Relaxed structures: HgZn5S3Se3

One point defect at a time was put into HgZn5S3Se3: Hg-on-S antisite (next to 4 Zn); Se vacancy (site 2 of 3); S-on-Se antisite (site 3 of 3). The perfect cell has 24 atoms. Its lattice was held, and the atoms relaxed.

A neutral Hg-on-S antisite (next to 4 Zn) in HgZn5S3Se3 (Pm), 24-atom cell, relaxed in r2SCAN:
24
Lattice="0 -7.9221 0 -6.8954 3.961 0.0113 0.0159 -3.961 -9.707" pbc="T T T"
Zn -3.486 -5.942 -9.655
Se -1.132 -9.903 -9.079
Se -1.131 -5.942 -8.993
Se -4.623 -7.942 -8.838
Se -4.623 -3.941 -8.838
Zn -1.16 -9.903 -6.68
Zn -1.092 -5.942 -6.547
Zn -4.657 -3.764 -6.402
Zn -4.657 -0.197 -6.402
Se -2.303 -7.94 -5.822
Se -2.303 -3.943 -5.822
S -5.833 -1.981 -5.56
Hg -5.733 -5.942 -5.542
Hg -2.247 -3.895 -3.205
Zn -5.736 -1.981 -3.195
Hg -2.247 -0.066 -3.205
Zn -5.626 1.981 -2.945
S -6.725 -3.967 -2.412
S -6.725 0.006 -2.412
S -3.464 -5.942 -2.302
S -3.613 -1.981 -2.268
Zn -6.87 -3.97 -0.097
Zn -6.87 0.009 -0.097
Zn -3.488 1.981 -0.008

A neutral Hg-on-S antisite (next to 4 Zn) in HgZn5S3Se3 (Pm), 24-atom cell, relaxed in PBEsol:
24
Lattice="0 -7.8778 0 -6.8472 3.9389 0.0113 0.0159 -3.9389 -9.6422" pbc="T T T"
Zn -3.458 -5.908 -9.589
Se -1.121 -9.847 -9.014
Se -1.119 -5.908 -8.931
Se -4.588 -7.898 -8.783
Se -4.588 -3.918 -8.783
Zn -1.161 -9.847 -6.628
Zn -1.079 -5.908 -6.5
Zn -4.62 -3.738 -6.366
Zn -4.62 -0.201 -6.366
Se -2.283 -7.893 -5.774
Se -2.283 -3.924 -5.774
Hg -5.687 -5.908 -5.509
S -5.79 -1.969 -5.52
Hg -2.237 -3.876 -3.173
Zn -5.695 -1.969 -3.173
Hg -2.237 -0.063 -3.173
Zn -5.604 1.969 -2.921
S -6.685 -3.94 -2.401
S -6.685 0.002 -2.401
S -3.443 -5.908 -2.301
S -3.582 -1.969 -2.254
Zn -6.821 -3.948 -0.099
Zn -6.821 0.01 -0.099
Zn -3.462 1.969 -0.016

A neutral Se vacancy (site 2 of 3) in HgZn5S3Se3 (Pm), 24-atom cell, relaxed in r2SCAN:
23
Lattice="0 -7.9221 0 -6.8954 3.961 0.0113 0.0159 -3.961 -9.707" pbc="T T T"
Zn -3.593 -9.507 -9.402
Zn -3.593 -6.338 -9.402
Se -1.112 -9.84 -8.945
Se -1.112 -6.004 -8.945
Se -4.508 -3.961 -8.836
Zn -4.398 -7.922 -6.997
Zn -0.905 -9.914 -6.442
Zn -0.905 -5.93 -6.442
Zn -4.67 -3.961 -6.407
Se -2.203 -7.922 -5.759
Se -2.224 -3.961 -5.787
S -5.583 -6.018 -5.681
S -5.583 -1.904 -5.681
Zn -5.714 -5.96 -3.275
Zn -5.714 -1.962 -3.275
Hg -2.315 -3.961 -3.177
Hg -2.522 0 -3.113
S -6.821 -3.961 -2.526
S -6.738 0 -2.454
S -3.672 -5.856 -2.103
S -3.672 -2.067 -2.103
Zn -0.52 0 -0.339
Zn -6.736 0 -0.124

A neutral Se vacancy (site 2 of 3) in HgZn5S3Se3 (Pm), 24-atom cell, relaxed in PBEsol:
23
Lattice="0 -7.8778 0 -6.8472 3.9389 0.0113 0.0159 -3.9389 -9.6422" pbc="T T T"
Zn -3.58 -9.415 -9.336
Zn -3.58 -6.341 -9.336
Se -1.113 -9.774 -8.888
Se -1.113 -5.982 -8.888
Se -4.455 -3.939 -8.798
Zn -4.387 -7.878 -6.903
Zn -0.908 -9.857 -6.404
Zn -0.908 -5.899 -6.404
Zn -4.638 -3.939 -6.384
Se -2.216 -3.939 -5.75
Se -2.193 -7.878 -5.704
S -5.544 -5.986 -5.653
S -5.544 -1.892 -5.653
Zn -5.668 -5.933 -3.261
Zn -5.668 -1.944 -3.261
Hg -2.303 -3.939 -3.153
Hg -2.475 0 -3.056
S -6.76 -3.939 -2.515
S -6.696 0 -2.447
S -3.64 -5.824 -2.092
S -3.64 -2.054 -2.092
Zn -0.512 0 -0.331
Zn -6.679 0 -0.126

A neutral S-on-Se antisite (site 3 of 3) in HgZn5S3Se3 (Pm), 24-atom cell, relaxed in r2SCAN:
24
Lattice="0 -7.9221 0 -6.8954 3.961 0.0113 0.0159 -3.961 -9.707" pbc="T T T"
Zn -3.399 -5.942 -9.655
Zn -3.473 -1.981 -9.667
Se -1.114 -9.903 -8.99
S -1.113 -5.942 -8.988
Se -4.622 -7.916 -8.832
Se -4.622 -3.967 -8.832
Zn -1.028 -5.942 -6.609
Zn -1.029 -9.903 -6.525
Zn -4.682 -3.954 -6.384
Zn -4.682 -0.007 -6.384
Se -2.272 -7.911 -5.823
Se -2.272 -3.972 -5.823
S -5.738 -5.942 -5.595
S -5.754 -1.981 -5.593
Hg -2.275 -7.913 -3.192
Hg -2.275 -3.97 -3.192
Zn -5.744 -1.981 -3.195
Zn -5.745 1.981 -3.225
S -6.748 -3.971 -2.407
S -6.748 0.01 -2.407
S -3.607 -5.942 -2.288
S -3.587 -1.981 -2.279
Zn -0.005 -3.904 -0.085
Zn -0.005 -0.057 -0.085

A neutral S-on-Se antisite (site 3 of 3) in HgZn5S3Se3 (Pm), 24-atom cell, relaxed in PBEsol:
24
Lattice="0 -7.8778 0 -6.8472 3.9389 0.0113 0.0159 -3.9389 -9.6422" pbc="T T T"
Zn -3.37 -5.908 -9.592
Zn -3.447 -1.969 -9.603
Se -1.103 -9.847 -8.928
S -1.103 -5.908 -8.928
Se -4.588 -7.87 -8.774
Se -4.588 -3.947 -8.774
Zn -1.019 -5.908 -6.564
Zn -1.021 -9.847 -6.477
Zn -4.652 -3.931 -6.339
Zn -4.652 -0.007 -6.339
Se -2.257 -7.867 -5.781
Se -2.257 -3.95 -5.781
S -5.696 -5.908 -5.558
S -5.715 -1.969 -5.555
Hg -2.261 -3.948 -3.167
Zn -5.707 -1.969 -3.175
Hg -2.261 0.009 -3.167
Zn -5.706 1.969 -3.204
S -6.704 -3.949 -2.395
S -6.704 0.01 -2.395
S -3.577 -5.908 -2.276
S -3.558 -1.969 -2.268
Zn -0.006 -3.88 -0.087
Zn -0.006 -0.059 -0.087
